Relaxed structures: ZnFe2O4

In ZnFe2O4, the spins of the Fe atoms were started parallel, alternating in sign from one plane of Fe to the next, or absent. Indices refer to the conventional cell of the ordered crystal (Fd-3m). The atoms, the lattice and the sizes of the moments relaxed in each state.

ZnFe2O4 (Fd-3m), spins ferromagnetic, unstable to distortion according to a learned potential, relaxed in PBEsol (VASP):
{"group": "Fd-3m", "origin": 2, "cell": {"a": 8.319}, "sites": [["Fe", "16c", 0, 0, 0], ["O", "32e", 0.0106, 0.0106, 0.2394], ["Zn", "8b", 0.125, 0.125, 0.625]]}

ZnFe2O4 (started in Fd-3m), spins alternating (001) planes, relaxed in PBEsol (VASP):
{"group": "I4_1/amd", "origin": 2, "cell": {"a": 5.649, "c": 8.305}, "sites": [["Fe", "8d", 0, 0, 0.5], ["O", "16h", 0, 0.0212, 0.269], ["Zn", "4a", 0, 0.25, 0.875]]}

ZnFe2O4 (Fd-3m), no spin, relaxed in PBEsol (VASP):
{"group": "Fd-3m", "origin": 2, "cell": {"a": 8.078}, "sites": [["Fe", "16c", 0, 0, 0], ["O", "32e", 0.0135, 0.0135, 0.2365], ["Zn", "8b", 0.125, 0.125, 0.625]]}
